Tetragonal Mn3ReGa4Si4 from first principles

Mn3ReGa4Si4 was built from ReGaSi (P4/nmm) by replacing 75% of the Re by Mn in an ordered pattern.

How was it computed?
We optimised the atoms and lattice with plane-wave r2SCAN in our DFT code, keeping the symmetry. We then ran the hybrid HSE06 (VASP) on the result. For comparison we relaxed it with PBEsol (our DFT code).

Computing times, on virtual CPUs of a shared Intel Xeon server
Method | k-points | One run
r2SCAN (our DFT code) | 5×5×5 | 1.9 min on 1 CPU
PBEsol (our DFT code) | 5×5×5 | 65 s on 1 CPU
r2SCAN+rVV10 (VASP) | 5×5×5 | not given
HSE06 (VASP) | 3×3×3 | not given
HISS (our DFT code) | 4×4×4 | 3.7 min on 2 CPUs
One run is the wall time to compute the 12-atom cell from scratch, at fixed geometry with those k-points, plus any analysis of its bands, orbitals and charges, which differs between methods. Semilocal runs correct the energies, forces and stresses of HISS (our DFT code) for a coarse k-mesh, and a single run's time leaves them out.

The properties listed below are for a state with no moment on Mn. Spin-orbit coupling is left out of the properties listed below, though the crystal holds Re. The formation energy's elemental references include antiferromagnetic fcc Mn.

Where are the atoms?
data_Mn3ReGa4Si4
_symmetry_space_group_name_H-M 'I4mm'
_symmetry_Int_Tables_number 107
_cell_length_a 4.355
_cell_length_b 4.355
_cell_length_c 15.864
_cell_angle_alpha 90
_cell_angle_beta 90
_cell_angle_gamma 90
loop_
_atom_site_label
_atom_site_fract_x
_atom_site_fract_y
_atom_site_fract_z
Si1 0 0.5 0.2097
Si2 0 0 0.2955
Si3 0 0 0.7926
Ga1 0 0.5 0.0442
Ga2 0 0 0.4522
Ga3 0 0 0.9511
Mn1 0 0.5 0.3628
Mn2 0 0 0.6393
Re1 0 0 0.1359

What does the calculation predict?
Property | Method and value
Band gap (eV) | r2SCAN gives 0.52, HSE06 gives 1.65, PBEsol gives 0.14
Formation energy (eV/atom) | r2SCAN gives −0.174, PBEsol gives −0.348
Volume per atom (Å³) | r2SCAN gives 12.54, PBEsol gives 12.49
Bulk modulus (GPa) | PBEsol gives 186

In r2SCAN the gap is indirect; the valence edge is mainly Mn d and Re d; the conduction edge is mainly Mn d. SOGGA11 in the program VASP disagrees on the volume per atom, giving 13.47 Å³.

What is known of its stability?
At 0 K, r2SCAN finds no imaginary vibration at the zone centre. Its r2SCAN energy of mixing from ReGaSi and MnGaSi in the P4/nmm structure is +20 meV/atom.